Relaxed structures: HfPd2Ag

Films of HfPd2Ag with (110) faces were cut to different thicknesses. Each has the bulk's composition, and bare surfaces. The in-plane lattice was held at the bulk's, and all atoms relaxed.

HfPd2Ag (P4/mmm), relaxed in r2SCAN+SOC:
{"group": "P4/mmm", "cell": {"a": 3.413, "c": 5.785}, "sites": [["Ag", "1b", 0, 0, 0.5], ["Hf", "1a", 0, 0, 0], ["Pd", "2h", 0.5, 0.5, 0.2471]]}

The (110) surface of HfPd2Ag (P4/mmm), 4.8 Å film, relaxed in r2SCAN:
8
Lattice="5.7853 0 0 0 4.8295 0 0 0 15.3979" pbc="T T F"
Ag 2.893 2.415 6.331
Hf 0 2.415 6.544
Pd 1.423 0 6.669
Pd 4.362 0 6.669
Pd 1.423 2.415 8.729
Pd 4.362 2.415 8.729
Hf 0 0 8.854
Ag 2.893 0 9.067

The (110) surface of HfPd2Ag (P4/mmm), 4.8 Å film, relaxed in PBEsol:
8
Lattice="5.7236 0 0 0 4.8003 0 0 0 15.3979" pbc="T T F"
Ag 2.862 2.4 6.322
Hf 0 2.4 6.533
Pd 1.418 0 6.69
Pd 4.306 0 6.69
Pd 1.418 2.4 8.708
Pd 4.306 2.4 8.708
Hf 0 0 8.865
Ag 2.862 0 9.076

The (110) surface of HfPd2Ag (P4/mmm), 4.8 Å film, relaxed in r2SCAN+SOC:
8
Lattice="5.7855 0 0 0 4.8261 0 0 0 15.3979" pbc="T T F"
Ag 2.893 2.413 6.333
Hf 0 2.413 6.544
Pd 1.422 0 6.669
Pd 4.363 0 6.669
Pd 1.422 2.413 8.729
Pd 4.363 2.413 8.729
Hf 0 0 8.854
Ag 2.893 0 9.065

The (110) surface of HfPd2Ag (P4/mmm), 7.2 Å film, relaxed in r2SCAN:
12
Lattice="5.7853 0 0 0 4.8295 0 0 0 17.7959" pbc="T T F"
Ag 2.893 2.415 6.429
Hf 0 2.415 6.543
Pd 1.415 0 6.609
Pd 4.37 0 6.609
Hf 0 0 8.898
Ag 2.893 0 8.898
Pd 1.414 2.415 8.898
Pd 4.371 2.415 8.898
Pd 1.415 0 11.187
Pd 4.37 0 11.187
Hf 0 2.415 11.253
Ag 2.893 2.415 11.367

The (110) surface of HfPd2Ag (P4/mmm), 7.2 Å film, relaxed in PBEsol:
12
Lattice="5.7236 0 0 0 4.8003 0 0 0 17.7959" pbc="T T F"
Hf 0 2.4 6.546
Ag 2.862 2.4 6.454
Pd 1.407 0 6.621
Pd 4.316 0 6.621
Hf 0 0 8.898
Ag 2.862 0 8.898
Pd 1.403 2.4 8.898
Pd 4.321 2.4 8.898
Pd 1.407 0 11.175
Pd 4.316 0 11.175
Hf 0 2.4 11.25
Ag 2.862 2.4 11.342

The (110) surface of HfPd2Ag (P4/mmm), 7.2 Å film, relaxed in r2SCAN+SOC:
12
Lattice="5.7855 0 0 0 4.8261 0 0 0 17.7959" pbc="T T F"
Ag 2.893 2.413 6.431
Hf 0 2.413 6.544
Pd 1.414 0 6.61
Pd 4.371 0 6.61
Hf 0 0 8.898
Ag 2.893 0 8.898
Pd 1.414 2.413 8.898
Pd 4.371 2.413 8.898
Pd 1.414 0 11.186
Pd 4.371 0 11.186
Hf 0 2.413 11.252
Ag 2.893 2.413 11.365

The (110) surface of HfPd2Ag (P4/mmm), 9.6 Å film, relaxed in r2SCAN:
16
Lattice="5.7853 0 0 0 4.8295 0 0 0 20.1938" pbc="T T F"
Ag 2.893 2.415 6.31
Hf 0 2.415 6.488
Pd 1.443 0 6.674
Pd 4.342 0 6.674
Pd 1.42 2.415 8.759
Pd 4.365 2.415 8.759
Hf 0 0 8.906
Ag 2.893 0 9.059
Ag 2.893 2.415 11.135
Hf 0 2.415 11.288
Pd 1.42 0 11.435
Pd 4.365 0 11.435
Pd 1.443 2.415 13.52
Pd 4.342 2.415 13.52
Hf 0 0 13.706
Ag 2.893 0 13.884

The (110) surface of HfPd2Ag (P4/mmm), 9.6 Å film, relaxed in PBEsol:
16
Lattice="5.7236 0 0 0 4.8003 0 0 0 20.1938" pbc="T T F"
Ag 2.862 2.4 6.319
Hf 0 2.4 6.486
Pd 1.438 0 6.705
Pd 4.286 0 6.705
Pd 1.41 2.4 8.745
Pd 4.313 2.4 8.745
Hf 0 0 8.922
Ag 2.862 0 9.085
Ag 2.862 2.4 11.108
Hf 0 2.4 11.272
Pd 1.41 0 11.449
Pd 4.313 0 11.449
Pd 1.438 2.4 13.489
Pd 4.286 2.4 13.489
Hf 0 0 13.708
Ag 2.862 0 13.875

The (110) surface of HfPd2Ag (P4/mmm), 9.6 Å film, relaxed in r2SCAN+SOC:
16
Lattice="5.7855 0 0 0 4.8261 0 0 0 20.1938" pbc="T T F"
Ag 2.893 2.413 6.313
Hf 0 2.413 6.489
Pd 1.442 0 6.675
Pd 4.343 0 6.675
Pd 1.42 2.413 8.76
Pd 4.366 2.413 8.76
Hf 0 0 8.907
Ag 2.893 0 9.059
Ag 2.893 2.413 11.135
Hf 0 2.413 11.287
Pd 1.42 0 11.434
Pd 4.366 0 11.434
Pd 1.442 2.413 13.519
Pd 4.343 2.413 13.519
Hf 0 0 13.705
Ag 2.893 0 13.881

The (110) surface of HfPd2Ag (P4/mmm), 12.0 Å film, relaxed in r2SCAN:
20
Lattice="5.7853 0 0 0 4.8295 0 0 0 22.5918" pbc="T T F"
Ag 2.893 2.415 6.37
Hf 0 2.415 6.512
Pd 1.43 0 6.621
Pd 4.355 0 6.621
Pd 1.424 2.415 8.839
Pd 4.361 2.415 8.839
Hf 0 0 8.867
Ag 2.893 0 8.958
Pd 1.417 0 11.296
Pd 4.368 0 11.296
Hf 0 2.415 11.296
Ag 2.893 2.415 11.296
Ag 2.893 0 13.634
Hf 0 0 13.725
Pd 1.424 2.415 13.752
Pd 4.361 2.415 13.752
Pd 1.43 0 15.971
Pd 4.355 0 15.971
Hf 0 2.415 16.08
Ag 2.893 2.415 16.222

The (110) surface of HfPd2Ag (P4/mmm), 12.0 Å film, relaxed in PBEsol:
20
Lattice="5.7236 0 0 0 4.8003 0 0 0 22.5918" pbc="T T F"
Ag 2.862 2.4 6.404
Hf 0 2.4 6.53
Pd 1.422 0 6.65
Pd 4.301 0 6.65
Hf 0 0 8.884
Pd 1.415 2.4 8.85
Pd 4.309 2.4 8.85
Ag 2.862 0 8.976
Pd 1.409 0 11.296
Pd 4.315 0 11.296
Hf 0 2.4 11.296
Ag 2.862 2.4 11.296
Ag 2.862 0 13.616
Hf 0 0 13.707
Pd 1.415 2.4 13.741
Pd 4.309 2.4 13.741
Pd 1.422 0 15.942
Pd 4.301 0 15.942
Hf 0 2.4 16.062
Ag 2.862 2.4 16.188

The (110) surface of HfPd2Ag (P4/mmm), 12.0 Å film, relaxed in r2SCAN+SOC:
20
Lattice="5.7855 0 0 0 4.8261 0 0 0 22.5918" pbc="T T F"
Ag 2.893 2.413 6.375
Hf 0 2.413 6.515
Pd 1.429 0 6.624
Pd 4.356 0 6.624
Pd 1.424 2.413 8.842
Pd 4.361 2.413 8.842
Hf 0 0 8.87
Ag 2.893 0 8.96
Pd 1.417 0 11.296
Pd 4.369 0 11.296
Hf 0 2.413 11.296
Ag 2.893 2.413 11.296
Ag 2.893 0 13.632
Hf 0 0 13.722
Pd 1.424 2.413 13.75
Pd 4.361 2.413 13.75
Pd 1.429 0 15.968
Pd 4.356 0 15.968
Hf 0 2.413 16.077
Ag 2.893 2.413 16.217
